Relaxed structures: HgZn3S3Te

In HgZn3S3Te, every Zn atom was replaced by Be, Mg or Cd. Each began in the structure of HgZn3S3Te, and the atoms and the lattice relaxed within its symmetry.

HgZn3S3Te (P3m1), relaxed in r2SCAN (VASP):
{"group": "P3m1", "cell": {"a": 4.026, "c": 13.291}, "sites": [["Hg", "1b", "1/3", "2/3", 0.511], ["S", "1b", "1/3", "2/3", 0.7025], ["S", "1c", "2/3", "1/3", 0.4335], ["S", "1c", "2/3", "1/3", 0.9295], ["Te", "1b", "1/3", "2/3", 0.1793], ["Zn", "1b", "1/3", "2/3", 0.9809], ["Zn", "1c", "2/3", "1/3", 0.2599], ["Zn", "1c", "2/3", "1/3", 0.7534]]}

HgZn3S3Te (P3m1), relaxed in PBEsol (VASP):
{"group": "P3m1", "cell": {"a": 3.998, "c": 13.215}, "sites": [["Hg", "1b", "1/3", "2/3", 0.5112], ["S", "1b", "1/3", "2/3", 0.7023], ["S", "1c", "2/3", "1/3", 0.4344], ["S", "1c", "2/3", "1/3", 0.9295], ["Te", "1b", "1/3", "2/3", 0.1788], ["Zn", "1b", "1/3", "2/3", 0.98], ["Zn", "1c", "2/3", "1/3", 0.261], ["Zn", "1c", "2/3", "1/3", 0.753]]}

HgZn3S3Te (P3m1), relaxed in LDA (SIESTA):
{"group": "P3m1", "cell": {"a": 3.978, "c": 13.151}, "sites": [["Hg", "1b", "1/3", "2/3", 0.5112], ["S", "1b", "1/3", "2/3", 0.702], ["S", "1c", "2/3", "1/3", 0.4363], ["S", "1c", "2/3", "1/3", 0.9289], ["Te", "1b", "1/3", "2/3", 0.1783], ["Zn", "1b", "1/3", "2/3", 0.978], ["Zn", "1c", "2/3", "1/3", 0.2627], ["Zn", "1c", "2/3", "1/3", 0.7526]]}

HgCd3S3Te (P3m1), relaxed in LDA (SIESTA):
{"group": "P3m1", "cell": {"a": 4.21, "c": 13.75}, "sites": [["Cd", "1b", "1/3", "2/3", 0.9787], ["Cd", "1c", "2/3", "1/3", 0.2707], ["Cd", "1c", "2/3", "1/3", 0.7437], ["Hg", "1b", "1/3", "2/3", 0.5058], ["S", "1b", "1/3", "2/3", 0.691], ["S", "1c", "2/3", "1/3", 0.4517], ["S", "1c", "2/3", "1/3", 0.9264], ["Te", "1b", "1/3", "2/3", 0.182]]}

HgCd3S3Te (P3m1), held on the lattice of HgZn3S3Te, relaxed in r2SCAN (VASP):
{"group": "P3m1", "cell": {"a": 4.026, "c": 13.291}, "sites": [["Cd", "1b", "1/3", "2/3", 0.9784], ["Cd", "1c", "2/3", "1/3", 0.2724], ["Cd", "1c", "2/3", "1/3", 0.7431], ["Hg", "1b", "1/3", "2/3", 0.5076], ["S", "1b", "1/3", "2/3", 0.692], ["S", "1c", "2/3", "1/3", 0.4523], ["S", "1c", "2/3", "1/3", 0.9259], ["Te", "1b", "1/3", "2/3", 0.1784]]}

HgCd3S3Te (P3m1), held on the lattice of HgZn3S3Te, relaxed in PBEsol (VASP):
{"group": "P3m1", "cell": {"a": 3.998, "c": 13.215}, "sites": [["Cd", "1b", "1/3", "2/3", 0.9783], ["Cd", "1c", "2/3", "1/3", 0.2725], ["Cd", "1c", "2/3", "1/3", 0.7434], ["Hg", "1b", "1/3", "2/3", 0.5077], ["S", "1b", "1/3", "2/3", 0.692], ["S", "1c", "2/3", "1/3", 0.4521], ["S", "1c", "2/3", "1/3", 0.926], ["Te", "1b", "1/3", "2/3", 0.1781]]}
